Relaxed structures: InGaPSb

A uniaxial stress strained InGaPSb along [100]. Positive strain is tensile. Indices refer to the conventional cell of the ordered crystal (Pmm2). On the tetragonal axes of the simpler crystal in which Ga and In aren't told apart, [100] is of the type <100>. The atoms and the rest of the lattice relaxed, so that the only stress is the imposed one.

InGaPSb (Pmm2), relaxed in HSE06 (our DFT code):
{"group": "Pmm2", "cell": {"a": 4.227, "b": 4.251, "c": 12.069}, "sites": [["Ga", "1a", 0, 0, 0.4917], ["Ga", "1d", 0.5, 0.5, 0.2836], ["In", "1a", 0, 0, 0.008], ["In", "1d", 0.5, 0.5, 0.7151], ["P", "1b", 0, 0.5, 0.3887], ["P", "1c", 0.5, 0, 0.5946], ["Sb", "1b", 0, 0.5, 0.8625], ["Sb", "1c", 0.5, 0, 0.1557]]}

InGaPSb (Pmm2), relaxed in PBEsol+D3(BJ) (VASP):
{"group": "Pmm2", "cell": {"a": 4.165, "b": 4.198, "c": 11.864}, "sites": [["Ga", "1a", 0, 0, 0.4911], ["Ga", "1d", 0.5, 0.5, 0.2858], ["In", "1a", 0, 0, 0.0084], ["In", "1d", 0.5, 0.5, 0.7129], ["P", "1b", 0, 0.5, 0.3897], ["P", "1c", 0.5, 0, 0.5927], ["Sb", "1b", 0, 0.5, 0.862], ["Sb", "1c", 0.5, 0, 0.1575]]}

InGaPSb (Pmm2), relaxed in vdW-DF2 (VASP):
{"group": "Pmm2", "cell": {"a": 4.383, "b": 4.43, "c": 12.617}, "sites": [["Ga", "1a", 0, 0, 0.4913], ["Ga", "1d", 0.5, 0.5, 0.2842], ["In", "1a", 0, 0, 0.0078], ["In", "1d", 0.5, 0.5, 0.7136], ["P", "1b", 0, 0.5, 0.3892], ["P", "1c", 0.5, 0, 0.5947], ["Sb", "1b", 0, 0.5, 0.8626], ["Sb", "1c", 0.5, 0, 0.1565]]}

InGaPSb (Pmm2), -1.5% uniaxial strain along [100], relaxed in HSE06 (our DFT code):
{"group": "Pmm2", "cell": {"a": 4.163, "b": 4.253, "c": 12.154}, "sites": [["Ga", "1a", 0, 0, 0.4913], ["Ga", "1d", 0.5, 0.5, 0.283], ["In", "1a", 0, 0, 0.0073], ["In", "1d", 0.5, 0.5, 0.7147], ["P", "1b", 0, 0.5, 0.3889], ["P", "1c", 0.5, 0, 0.5954], ["Sb", "1b", 0, 0.5, 0.8633], ["Sb", "1c", 0.5, 0, 0.1562]]}

InGaPSb (Pmm2), -1.5% uniaxial strain along [100], relaxed in PBEsol (our DFT code):
{"group": "Pmm2", "cell": {"a": 4.143, "b": 4.252, "c": 12.099}, "sites": [["Ga", "1a", 0, 0, 0.4905], ["Ga", "1d", 0.5, 0.5, 0.2843], ["In", "1a", 0, 0, 0.0073], ["In", "1d", 0.5, 0.5, 0.7127], ["P", "1b", 0, 0.5, 0.3898], ["P", "1c", 0.5, 0, 0.5944], ["Sb", "1b", 0, 0.5, 0.8633], ["Sb", "1c", 0.5, 0, 0.1578]]}

InGaPSb (Pmm2), -1.5% uniaxial strain along [100], relaxed in r2SCAN (our DFT code):
{"group": "Pmm2", "cell": {"a": 4.162, "b": 4.253, "c": 12.156}, "sites": [["Ga", "1a", 0, 0, 0.491], ["Ga", "1d", 0.5, 0.5, 0.2835], ["In", "1a", 0, 0, 0.0077], ["In", "1d", 0.5, 0.5, 0.714], ["P", "1b", 0, 0.5, 0.3892], ["P", "1c", 0.5, 0, 0.5944], ["Sb", "1b", 0, 0.5, 0.8631], ["Sb", "1c", 0.5, 0, 0.1571]]}

InGaPSb (Pmm2), -1.5% uniaxial strain along [100], relaxed in PBEsol+D3(BJ) (VASP):
{"group": "Pmm2", "cell": {"a": 4.102, "b": 4.211, "c": 11.957}, "sites": [["Ga", "1a", 0, 0, 0.4902], ["Ga", "1d", 0.5, 0.5, 0.2852], ["In", "1a", 0, 0, 0.0075], ["In", "1d", 0.5, 0.5, 0.7118], ["P", "1b", 0, 0.5, 0.3902], ["P", "1c", 0.5, 0, 0.5937], ["Sb", "1b", 0, 0.5, 0.863], ["Sb", "1c", 0.5, 0, 0.1584]]}

InGaPSb (Pmm2), +1.5% uniaxial strain along [100], relaxed in HSE06 (our DFT code):
{"group": "Pmm2", "cell": {"a": 4.249, "b": 4.289, "c": 11.985}, "sites": [["Ga", "1a", 0, 0, 0.508], ["Ga", "1d", 0.5, 0.5, 0.7157], ["In", "1a", 0, 0, 0.9913], ["In", "1d", 0.5, 0.5, 0.2846], ["P", "1b", 0, 0.5, 0.4061], ["P", "1c", 0.5, 0, 0.6115], ["Sb", "1b", 0, 0.5, 0.8448], ["Sb", "1c", 0.5, 0, 0.1382]]}

InGaPSb (Pmm2), +1.5% uniaxial strain along [100], relaxed in PBEsol (our DFT code):
{"group": "Pmm2", "cell": {"a": 4.239, "b": 4.269, "c": 11.922}, "sites": [["Ga", "1a", 0, 0, 0.5083], ["Ga", "1d", 0.5, 0.5, 0.7143], ["In", "1a", 0, 0, 0.9911], ["In", "1d", 0.5, 0.5, 0.2861], ["P", "1b", 0, 0.5, 0.4073], ["P", "1c", 0.5, 0, 0.6109], ["Sb", "1b", 0, 0.5, 0.8436], ["Sb", "1c", 0.5, 0, 0.1384]]}

InGaPSb (Pmm2), +1.5% uniaxial strain along [100], relaxed in r2SCAN (our DFT code):
{"group": "Pmm2", "cell": {"a": 4.25, "b": 4.289, "c": 11.984}, "sites": [["Ga", "1a", 0, 0, 0.5082], ["Ga", "1d", 0.5, 0.5, 0.7151], ["In", "1a", 0, 0, 0.9909], ["In", "1d", 0.5, 0.5, 0.2852], ["P", "1b", 0, 0.5, 0.407], ["P", "1c", 0.5, 0, 0.6112], ["Sb", "1b", 0, 0.5, 0.8439], ["Sb", "1c", 0.5, 0, 0.1384]]}

InGaPSb (Pmm2), +1.5% uniaxial strain along [100], relaxed in PBEsol+D3(BJ) (VASP):
{"group": "Pmm2", "cell": {"a": 4.195, "b": 4.227, "c": 11.763}, "sites": [["Ga", "1a", 0, 0, 0.5084], ["Ga", "1d", 0.5, 0.5, 0.7135], ["In", "1a", 0, 0, 0.9908], ["In", "1d", 0.5, 0.5, 0.2866], ["P", "1b", 0, 0.5, 0.4082], ["P", "1c", 0.5, 0, 0.6106], ["Sb", "1b", 0, 0.5, 0.8431], ["Sb", "1c", 0.5, 0, 0.1389]]}

InGaPSb (Pmm2), +3% uniaxial strain along [100], relaxed in HSE06 (our DFT code):
{"group": "Pmm2", "cell": {"a": 4.248, "b": 4.353, "c": 11.896}, "sites": [["Ga", "1a", 0, 0, 0.5076], ["Ga", "1d", 0.5, 0.5, 0.715], ["In", "1a", 0, 0, 0.9906], ["In", "1d", 0.5, 0.5, 0.2843], ["P", "1b", 0, 0.5, 0.4068], ["P", "1c", 0.5, 0, 0.6116], ["Sb", "1b", 0, 0.5, 0.8452], ["Sb", "1c", 0.5, 0, 0.1389]]}

InGaPSb (Pmm2), +3% uniaxial strain along [100], relaxed in PBEsol (our DFT code):
{"group": "Pmm2", "cell": {"a": 4.228, "b": 4.332, "c": 11.837}, "sites": [["Ga", "1a", 0, 0, 0.5078], ["Ga", "1d", 0.5, 0.5, 0.7132], ["In", "1a", 0, 0, 0.99], ["In", "1d", 0.5, 0.5, 0.2856], ["P", "1b", 0, 0.5, 0.4084], ["P", "1c", 0.5, 0, 0.6112], ["Sb", "1b", 0, 0.5, 0.8442], ["Sb", "1c", 0.5, 0, 0.1396]]}

InGaPSb (Pmm2), +3% uniaxial strain along [100], relaxed in r2SCAN (our DFT code):
{"group": "Pmm2", "cell": {"a": 4.248, "b": 4.353, "c": 11.895}, "sites": [["Ga", "1a", 0, 0, 0.5079], ["Ga", "1d", 0.5, 0.5, 0.7144], ["In", "1a", 0, 0, 0.9902], ["In", "1d", 0.5, 0.5, 0.2849], ["P", "1b", 0, 0.5, 0.4078], ["P", "1c", 0.5, 0, 0.6113], ["Sb", "1b", 0, 0.5, 0.8443], ["Sb", "1c", 0.5, 0, 0.1391]]}

InGaPSb (Pmm2), +3% uniaxial strain along [100], relaxed in PBEsol+D3(BJ) (VASP):
{"group": "Pmm2", "cell": {"a": 4.192, "b": 4.29, "c": 11.659}, "sites": [["Ga", "1a", 0, 0, 0.508], ["Ga", "1d", 0.5, 0.5, 0.7123], ["In", "1a", 0, 0, 0.9899], ["In", "1d", 0.5, 0.5, 0.2864], ["P", "1b", 0, 0.5, 0.4095], ["P", "1c", 0.5, 0, 0.6107], ["Sb", "1b", 0, 0.5, 0.8434], ["Sb", "1c", 0.5, 0, 0.1398]]}

InGaPSb (Pmm2), +3% uniaxial strain along [100], relaxed in vdW-DF2 (VASP):
{"group": "Pmm2", "cell": {"a": 4.413, "b": 4.514, "c": 12.462}, "sites": [["Ga", "1a", 0, 0, 0.5076], ["Ga", "1d", 0.5, 0.5, 0.7148], ["In", "1a", 0, 0, 0.9906], ["In", "1d", 0.5, 0.5, 0.2849], ["P", "1b", 0, 0.5, 0.4064], ["P", "1c", 0.5, 0, 0.6114], ["Sb", "1b", 0, 0.5, 0.8452], ["Sb", "1c", 0.5, 0, 0.1391]]}

InGaPSb (Pmm2), +3% uniaxial strain along [100], other dimensions held, relaxed in HSE06 (our DFT code):
{"group": "Pmm2", "cell": {"a": 4.251, "b": 4.353, "c": 12.07}, "sites": [["Ga", "1a", 0, 0, 0.5076], ["Ga", "1d", 0.5, 0.5, 0.7158], ["In", "1a", 0, 0, 0.9908], ["In", "1d", 0.5, 0.5, 0.2837], ["P", "1b", 0, 0.5, 0.4061], ["P", "1c", 0.5, 0, 0.6119], ["Sb", "1b", 0, 0.5, 0.8456], ["Sb", "1c", 0.5, 0, 0.1386]]}

InGaPSb (Pmm2), +3% uniaxial strain along [100], other dimensions held, relaxed in PBEsol (our DFT code):
{"group": "Pmm2", "cell": {"a": 4.241, "b": 4.332, "c": 12.015}, "sites": [["Ga", "1a", 0, 0, 0.5078], ["Ga", "1d", 0.5, 0.5, 0.7143], ["In", "1a", 0, 0, 0.9904], ["In", "1d", 0.5, 0.5, 0.285], ["P", "1b", 0, 0.5, 0.4074], ["P", "1c", 0.5, 0, 0.6114], ["Sb", "1b", 0, 0.5, 0.8446], ["Sb", "1c", 0.5, 0, 0.1391]]}

InGaPSb (Pmm2), +3% uniaxial strain along [100], other dimensions held, relaxed in r2SCAN (our DFT code):
{"group": "Pmm2", "cell": {"a": 4.251, "b": 4.353, "c": 12.073}, "sites": [["Ga", "1a", 0, 0, 0.5079], ["Ga", "1d", 0.5, 0.5, 0.7152], ["In", "1a", 0, 0, 0.9904], ["In", "1d", 0.5, 0.5, 0.2843], ["P", "1b", 0, 0.5, 0.4071], ["P", "1c", 0.5, 0, 0.6116], ["Sb", "1b", 0, 0.5, 0.8447], ["Sb", "1c", 0.5, 0, 0.1388]]}

InGaPSb (Pmm2), +3% uniaxial strain along [100], other dimensions held, relaxed in PBEsol+D3(BJ) (VASP):
{"group": "Pmm2", "cell": {"a": 4.198, "b": 4.29, "c": 11.865}, "sites": [["Ga", "1a", 0, 0, 0.5079], ["Ga", "1d", 0.5, 0.5, 0.7132], ["In", "1a", 0, 0, 0.9901], ["In", "1d", 0.5, 0.5, 0.2857], ["P", "1b", 0, 0.5, 0.4084], ["P", "1c", 0.5, 0, 0.6112], ["Sb", "1b", 0, 0.5, 0.844], ["Sb", "1c", 0.5, 0, 0.1395]]}
